Tetragonal Ta4MoWCo2 from first principles

This crystal was built from Ta2MoCo (Fm-3m; itself made from Ta2MoRu by substitution) by making a 2 + 2 superlattice of Mo and W (001) planes.

PBE: plane-wave DFT (VASP), gave the structure
PET-OMat-S: machine-learned potential, relaxed for itself

Computing times, on virtual CPUs of a shared server
Method | k-points | One run
PBE (VASP) | 7×7×3 | 5.2 min on 16 CPUs
PET-OMat-S | n/a | under 1 s on 1 CPU
One run is the wall time to compute the 16-atom cell from scratch, at fixed geometry with those k-points, plus any analysis of its bands, orbitals and charges, which differs between methods.

The density of states is a broadened average over interpolated bands, and can be 20% or more from the value at the Fermi level itself. Bulk Ta4MoWCo2 (2 + 2 superlattice) was computed with parallel spins. At its relaxed geometry under PBE, one antiparallel start ends about 55 meV per magnetic atom higher, and no other order was tried. The k-mesh alone can make changes of about 3% in the density of states, so its trend here is hardly resolved.

The crystal is tetragonal (P4/nmm). Its primitive cell in fractional coordinates:
a, b, c = 4.472, 4.472, 12.652 Å; α, β, γ = 90°, 90°, 90°
Co 0 0 0.0007
Co 0 0 0.4993
Co 0.5 0.5 0.2507
Co 0.5 0.5 0.7493
W 0.5 0.5 0.0006
W 0 0 0.7494
Mo 0.5 0.5 0.4994
Mo 0 0 0.2506
Ta 0 0.5 0.875
Ta 0 0.5 0.375
Ta 0.5 0 0.1257
Ta 0.5 0 0.6243
Ta 0.5 0 0.875
Ta 0.5 0 0.375
Ta 0 0.5 0.1257
Ta 0 0.5 0.6243

Property | PBE | PET-OMat-S
Formation energy (eV/atom) | −0.106 | −0.096
Spin moment per atom (μB) | 0.26 | n/a
Volume per atom (Å³) | 15.82 | 15.76
Bulk modulus (GPa) | n/a | 203
Density of states within 0.4 eV of E_F (states/eV per atom) | 0.69 | n/a

It has no band gap in PBE, and the states at the Fermi level are mainly Ta d and Co d.

At 0 K, PET-OMat-S finds no imaginary vibration in a supercell of 64 atoms.